Relaxed structures: Sr4SnO6

In Sr4SnO6, one Sn atom in 4 was replaced by Ga, In or Sb. All runs used one cell of 44 atoms, in which the atoms and the lattice relaxed.

Sr4SnO6 (R-3c), relaxed in LC-ωPBE:
{"group": "R-3c", "cell": {"a": 9.862, "c": 12.013}, "sites": [["O", "36f", 0.0274, 0.1838, 0.8993], ["Sn", "6b", 0, 0, 0], ["Sr", "6a", 0, 0, 0.25], ["Sr", "18e", 0, 0.3609, 0.75]]}

Ga substituting for Sn in Sr4SnO6 (R-3c), 1 in 4, spin-polarized, relaxed in r2SCAN:
{"group": "R-3", "cell": {"a": 9.86, "c": 24.0}, "sites": [["Ga", "3a", 0, 0, 0], ["O", "18f", 0.0248, 0.1809, 0.049], ["O", "18f", 0.0263, 0.8413, 0.3004], ["O", "18f", 0.0266, 0.8414, 0.8012], ["O", "18f", 0.031, 0.1869, 0.5508], ["Sn", "3b", 0, 0, 0.5], ["Sn", "6c", 0, 0, 0.2491], ["Sr", "6c", 0, 0, 0.1224], ["Sr", "6c", 0, 0, 0.3746], ["Sr", "18f", 0.0014, 0.6404, 0.8748], ["Sr", "18f", 0.0039, 0.3639, 0.6259]]}

Ga substituting for Sn in Sr4SnO6 (R-3c), 1 in 4, spin-polarized, relaxed in PBEsol:
{"group": "R-3", "cell": {"a": 9.788, "c": 23.872}, "sites": [["Ga", "3a", 0, 0, 0], ["O", "18f", 0.0228, 0.1818, 0.0497], ["O", "18f", 0.0262, 0.8399, 0.3007], ["O", "18f", 0.0268, 0.8402, 0.8016], ["O", "18f", 0.0304, 0.1881, 0.5512], ["Sn", "3b", 0, 0, 0.5], ["Sn", "6c", 0, 0, 0.2491], ["Sr", "6c", 0, 0, 0.1224], ["Sr", "6c", 0, 0, 0.3746], ["Sr", "18f", 0.001, 0.6403, 0.8751], ["Sr", "18f", 0.0069, 0.3668, 0.6256]]}

Ga substituting for Sn in Sr4SnO6 (R-3c), 1 in 4, spin-polarized, relaxed in LC-ωPBE:
{"group": "R-3", "cell": {"a": 9.837, "c": 23.934}, "sites": [["Ga", "3a", 0, 0, 0], ["O", "18f", 0.0245, 0.1786, 0.0484], ["O", "18f", 0.0259, 0.8422, 0.3], ["O", "18f", 0.0262, 0.8424, 0.801], ["O", "18f", 0.0314, 0.1859, 0.5506], ["Sn", "3b", 0, 0, 0.5], ["Sn", "6c", 0, 0, 0.2492], ["Sr", "6c", 0, 0, 0.1226], ["Sr", "6c", 0, 0, 0.3747], ["Sr", "18f", 0.0014, 0.6388, 0.8744], ["Sr", "18f", 0.0021, 0.3635, 0.6259]]}

Ga substituting for Sn in Sr4SnO6 (R-3c), 1 in 4, spin-polarized, relaxed in HSE06:
{"group": "R-3", "cell": {"a": 9.867, "c": 23.93}, "sites": [["Ga", "3a", 0, 0, 0], ["O", "18f", 0.0251, 0.18, 0.0488], ["O", "18f", 0.0267, 0.8423, 0.3003], ["O", "18f", 0.0268, 0.8422, 0.8012], ["O", "18f", 0.0324, 0.1868, 0.5508], ["Sn", "3b", 0, 0, 0.5], ["Sn", "6c", 0, 0, 0.2492], ["Sr", "6c", 0, 0, 0.1225], ["Sr", "6c", 0, 0, 0.3747], ["Sr", "18f", 0.0015, 0.6403, 0.8745], ["Sr", "18f", 0.0025, 0.3625, 0.626]]}

In substituting for Sn in Sr4SnO6 (R-3c), 1 in 4, spin-polarized, relaxed in r2SCAN:
{"group": "R-3", "cell": {"a": 9.898, "c": 24.131}, "sites": [["In", "3a", 0, 0, 0], ["O", "18f", 0.0253, 0.1838, 0.5506], ["O", "18f", 0.0276, 0.8428, 0.8006], ["O", "18f", 0.0277, 0.8429, 0.3007], ["O", "18f", 0.029, 0.1914, 0.0525], ["Sn", "3b", 0, 0, 0.5], ["Sn", "6c", 0, 0, 0.2498], ["Sr", "6c", 0, 0, 0.1243], ["Sr", "6c", 0, 0, 0.375], ["Sr", "18f", 0.0004, 0.6391, 0.8744], ["Sr", "18f", 0.0013, 0.3612, 0.6251]]}

In substituting for Sn in Sr4SnO6 (R-3c), 1 in 4, spin-polarized, relaxed in PBEsol:
{"group": "R-3", "cell": {"a": 9.839, "c": 23.97}, "sites": [["In", "3a", 0, 0, 0], ["O", "18f", 0.0242, 0.1847, 0.551], ["O", "18f", 0.0282, 0.842, 0.3011], ["O", "18f", 0.0283, 0.8419, 0.801], ["O", "18f", 0.0291, 0.1931, 0.0531], ["Sn", "3b", 0, 0, 0.5], ["Sn", "6c", 0, 0, 0.2498], ["Sr", "6c", 0, 0, 0.1241], ["Sr", "6c", 0, 0, 0.375], ["Sr", "18f", 0.0001, 0.6394, 0.8746], ["Sr", "18f", 0.0022, 0.3619, 0.6252]]}

Sb substituting for Sn in Sr4SnO6 (R-3c), 1 in 4, spin-polarized, relaxed in r2SCAN:
{"group": "R-3", "cell": {"a": 9.922, "c": 24.146}, "sites": [["O", "18f", 0.0235, 0.183, 0.5505], ["O", "18f", 0.0276, 0.8428, 0.3008], ["O", "18f", 0.0281, 0.8433, 0.8004], ["O", "18f", 0.0323, 0.1907, 0.052], ["Sb", "3a", 0, 0, 0], ["Sn", "3b", 0, 0, 0.5], ["Sn", "6c", 0, 0, 0.2502], ["Sr", "6c", 0, 0, 0.1255], ["Sr", "6c", 0, 0, 0.3752], ["Sr", "18f", 0.0003, 0.361, 0.1255], ["Sr", "18f", 0.0022, 0.6423, 0.3751]]}

Sb substituting for Sn in Sr4SnO6 (R-3c), 1 in 4, spin-polarized, relaxed in PBEsol:
{"group": "R-3", "cell": {"a": 9.865, "c": 23.991}, "sites": [["O", "18f", 0.0243, 0.1846, 0.551], ["O", "18f", 0.0277, 0.8415, 0.3012], ["O", "18f", 0.0283, 0.842, 0.8008], ["O", "18f", 0.0322, 0.1913, 0.0522], ["Sb", "3a", 0, 0, 0], ["Sn", "3b", 0, 0, 0.5], ["Sn", "6c", 0, 0, 0.2502], ["Sr", "6c", 0, 0, 0.1255], ["Sr", "6c", 0, 0, 0.3752], ["Sr", "18f", 0.0001, 0.3608, 0.1256], ["Sr", "18f", 0.0023, 0.6425, 0.3751]]}
